Relaxed structures: In4Ga2P3As3

One point defect at a time was put into In4Ga2P3As3: P-on-Ga antisite (next to 1 As and 3 P); As vacancy (next to 3 Ga and 1 In); Ga-on-In antisite (site 4 of 4). The perfect cell has 36 atoms. Its lattice was held, and the atoms relaxed.

In4Ga2P3As3 (Cm), relaxed in r2SCAN:
{"group": "Cm", "cell": {"a": 18.047, "b": 4.135, "c": 8.296, "beta": 103.27}, "sites": [["As", "2a", 0.0876, 0, 0.8039], ["As", "2a", 0.2482, 0.5, 0.11], ["As", "2a", 0.4126, 0, 0.4614], ["Ga", "2a", 0.0029, 0, 0.0009], ["Ga", "2a", 0.1655, 0.5, 0.8327], ["In", "2a", 0.0017, 0, 0.5014], ["In", "2a", 0.1642, 0.5, 0.3316], ["In", "2a", 0.3293, 0, 0.6808], ["In", "2a", 0.338, 0, 0.1542], ["P", "2a", 0.0787, 0, 0.2781], ["P", "2a", 0.2425, 0.5, 0.6357], ["P", "2a", 0.4287, 0, 0.9594]]}

In4Ga2P3As3 (Cm), relaxed in PBEsol:
{"group": "Cm", "cell": {"a": 17.969, "b": 4.122, "c": 8.268, "beta": 103.3}, "sites": [["As", "2a", 0.0874, 0.5, 0.5384], ["As", "2a", 0.2517, 0, 0.8897], ["As", "2a", 0.4125, 0.5, 0.1962], ["Ga", "2a", 0.3346, 0, 0.1676], ["Ga", "2a", 0.4974, 0.5, 0.9992], ["In", "2a", 0.1618, 0.5, 0.846], ["In", "2a", 0.1709, 0.5, 0.319], ["In", "2a", 0.3358, 0, 0.6682], ["In", "2a", 0.4982, 0.5, 0.4988], ["P", "2a", 0.0713, 0.5, 0.0408], ["P", "2a", 0.2574, 0, 0.3646], ["P", "2a", 0.4212, 0.5, 0.7217]]}

A neutral P-on-Ga antisite (next to 1 As and 3 P) in In4Ga2P3As3 (Cm), 36-atom cell, spin-polarized, relaxed in r2SCAN:
36
Lattice="-1.9022 4.1349 8.0755 -9.0233 6.2023 0.0029 -9.0233 -6.2023 0.0029" pbc="T T T"
Ga -8.904 1.992 0.015
P -9.023 6.012 0.049
As -13.784 -2.047 0.895
As -4.691 0.036 0.894
As -13.771 2.096 0.907
In -3.154 2.144 1.189
In -12.244 0.016 1.256
In -12.199 4.158 1.257
P -8.191 -2.023 2.249
P -8.122 6.072 2.151
P -8.086 2.025 2.262
In -15.811 2.081 2.576
In -6.642 -0.032 2.698
In -6.626 4.067 2.721
As -11.497 0.001 3.739
As -2.444 2.03 3.703
As -11.478 4.086 3.742
In -9.948 6.155 4.01
In -9.992 -2.077 4.095
In -9.914 2.029 4.059
P -14.985 2.109 5.043
P -5.887 0.016 5.182
P -5.777 4.157 5.17
In -13.428 0.131 5.511
In -4.324 2.066 5.523
In -13.446 4.134 5.479
As -8.999 2.094 6.526
As -8.934 6.146 6.456
As -18.051 4.059 6.595
Ga -16.645 2.015 6.736
Ga -7.562 4.097 6.727
Ga -7.677 0.02 6.785
P -12.167 0.288 7.68
P -12.176 4.231 7.724
P -12.005 8.153 7.801
Ga -10.972 2.225 8.074

A neutral P-on-Ga antisite (next to 1 As and 3 P) in In4Ga2P3As3 (Cm), 36-atom cell, spin-polarized, relaxed in PBEsol:
36
Lattice="-1.897 4.1221 8.0476 -8.9844 6.1832 0.0062 -8.9844 -6.1832 0.0062" pbc="T T T"
Ga -9.004 -1.931 0.014
Ga -8.887 1.986 0.01
P -9.005 6.062 0.032
As -13.708 -2.047 0.896
As -4.68 0.029 0.893
As -13.705 2.088 0.908
In -3.144 2.114 1.201
In -12.141 4.143 1.25
In -12.185 0.017 1.259
P -8.093 6.088 2.135
P -8.142 -2.021 2.257
P -8.061 2.026 2.25
In -15.72 2.076 2.592
In -6.619 -0.022 2.692
In -6.611 4.067 2.693
As -11.446 0.007 3.736
As -2.438 2.031 3.701
As -11.43 4.082 3.731
In -9.872 2.034 4.047
In -9.902 6.145 3.994
In -9.944 -2.067 4.083
P -14.909 2.091 5.055
P -5.77 4.141 5.139
P -5.863 0.01 5.16
In -13.371 0.101 5.502
In -4.325 2.055 5.505
In -13.389 4.12 5.466
As -8.91 6.133 6.436
As -8.958 2.088 6.504
As -17.976 4.069 6.574
Ga -16.589 2.013 6.726
Ga -7.542 4.095 6.703
Ga -7.644 0.021 6.756
P -12.08 0.212 7.681
P -12.123 4.185 7.702
P -11.976 8.14 7.762

A neutral As vacancy (next to 3 Ga and 1 In) in In4Ga2P3As3 (Cm), 36-atom cell, relaxed in r2SCAN:
35
Lattice="-1.9022 4.1349 8.0755 -9.0233 6.2023 0.0029 -9.0233 -6.2023 0.0029" pbc="T T T"
Ga -8.968 -2.099 0.034
Ga -17.97 0.024 0.111
Ga -9.382 2.066 0.333
As -13.844 -2.2 0.716
As -4.852 0.058 0.724
As -13.731 2.135 0.869
In -12.376 -0.07 1.167
In -3.193 2.005 1.34
In -12.247 4.267 1.336
P -8.148 -2.088 2.266
P -8.141 2.075 2.285
P -8.145 6.213 2.378
In -6.699 -0.025 2.619
In -15.678 2.055 2.635
In -6.655 4.173 2.597
As -11.54 -0.035 3.645
As -2.255 1.846 3.812
As -11.276 4.388 3.799
In -10.078 2.088 4.024
In -10.01 -2.097 4.055
In -9.358 6.218 4.788
P -5.85 0.01 5.081
P -14.823 2.094 5.079
P -5.819 4.101 5.057
In -4.309 2.044 5.42
In -13.334 4.174 5.401
In -13.403 -0.014 5.488
As -9.023 2.032 6.442
Ga -16.753 2.028 6.481
As -18.013 4.174 6.507
Ga -7.744 4.163 6.473
Ga -7.591 0.025 6.698
P -12.177 4.113 7.733
P -12.154 -0.015 7.766
P -12.16 8.3 7.757

A neutral As vacancy (next to 3 Ga and 1 In) in In4Ga2P3As3 (Cm), 36-atom cell, relaxed in PBEsol:
35
Lattice="-1.897 4.1221 8.0476 -8.9844 6.1832 0.0062 -8.9844 -6.1832 0.0062" pbc="T T T"
Ga -8.936 -2.092 0.038
Ga -17.901 0.024 0.123
Ga -9.333 2.059 0.325
As -13.785 -2.202 0.718
As -4.837 0.059 0.715
As -13.672 2.134 0.875
In -12.324 -0.071 1.156
In -3.174 1.991 1.343
In -12.188 4.259 1.334
P -8.115 -2.084 2.268
P -8.102 2.072 2.286
P -8.129 6.193 2.392
In -6.672 -0.026 2.613
In -15.617 2.044 2.634
In -6.628 4.167 2.591
As -11.494 -0.038 3.631
As -2.231 1.81 3.807
As -11.214 4.407 3.79
In -9.973 -2.1 4.048
In -10.047 2.09 4.001
In -9.29 6.196 4.815
P -5.795 4.089 5.039
P -5.825 0.01 5.061
P -14.76 2.087 5.065
In -4.292 2.038 5.395
In -13.276 4.161 5.379
In -13.349 -0.014 5.473
As -8.994 2.03 6.415
Ga -7.723 4.164 6.444
Ga -16.687 2.01 6.463
As -17.938 4.158 6.499
Ga -7.56 0.03 6.674
P -12.107 -0.015 7.742
P -12.128 4.095 7.702
P -12.112 8.279 7.725

A neutral Ga-on-In antisite (site 4 of 4) in In4Ga2P3As3 (Cm), 36-atom cell, relaxed in r2SCAN:
36
Lattice="-1.9022 4.1349 8.0755 -9.0233 6.2023 0.0029 -9.0233 -6.2023 0.0029" pbc="T T T"
Ga -9.006 -2.059 0.024
Ga -18.001 0 0.01
Ga -9.007 2.059 0.036
As -13.694 -1.959 0.898
As -4.748 -0.007 0.888
As -13.69 1.966 0.908
Ga -12.245 0.001 1.242
In -3.221 2.088 1.225
In -12.239 4.113 1.283
P -8.111 -2.083 2.241
P -8.132 6.203 2.246
P -8.113 2.083 2.252
In -6.69 0 2.677
In -15.681 2.048 2.666
In -6.656 4.154 2.662
As -11.513 0.001 3.584
As -2.455 2.064 3.715
As -11.473 4.137 3.775
In -9.959 -2.054 4.017
In -9.951 2.047 4.039
In -9.933 6.21 4.068
P -5.863 0.003 5.137
P -14.881 2.063 5.134
P -5.855 4.137 5.13
In -13.379 0 5.45
In -4.376 2.068 5.499
In -13.417 4.135 5.54
As -8.991 2.057 6.505
As -18.011 4.143 6.478
As -8.98 6.205 6.528
Ga -16.635 2.086 6.745
Ga -7.627 4.129 6.723
Ga -7.61 -0.012 6.754
P -12.138 -0.002 7.721
P -12.247 4.135 7.849
P -12.146 8.272 7.762

A neutral Ga-on-In antisite (site 4 of 4) in In4Ga2P3As3 (Cm), 36-atom cell, relaxed in PBEsol:
36
Lattice="-1.897 4.1221 8.0476 -8.9844 6.1832 0.0062 -8.9844 -6.1832 0.0062" pbc="T T T"
Ga -8.971 -2.052 0.027
Ga -17.927 0 0.016
Ga -8.973 2.052 0.038
As -13.636 -1.954 0.901
As -4.727 -0.008 0.888
As -13.631 1.961 0.912
Ga -12.19 0.001 1.24
In -3.206 2.081 1.219
In -12.185 4.1 1.283
P -8.076 -2.077 2.238
P -8.077 2.077 2.248
P -8.096 6.183 2.243
In -6.663 0 2.672
In -15.614 2.042 2.665
In -6.628 4.141 2.656
As -11.465 0.001 3.578
As -2.447 2.058 3.703
As -11.425 4.124 3.768
In -9.916 -2.048 4.005
In -9.907 2.039 4.027
In -9.889 6.192 4.057
P -5.838 0.003 5.12
P -14.817 2.056 5.12
P -5.829 4.124 5.111
In -13.325 0 5.438
In -4.362 2.061 5.483
In -13.364 4.123 5.527
As -8.956 2.051 6.484
As -17.936 4.13 6.461
As -8.944 6.186 6.508
Ga -7.581 -0.011 6.731
Ga -16.567 2.079 6.725
Ga -7.597 4.116 6.698
P -12.088 -0.002 7.698
P -12.097 8.246 7.738
P -12.195 4.123 7.824
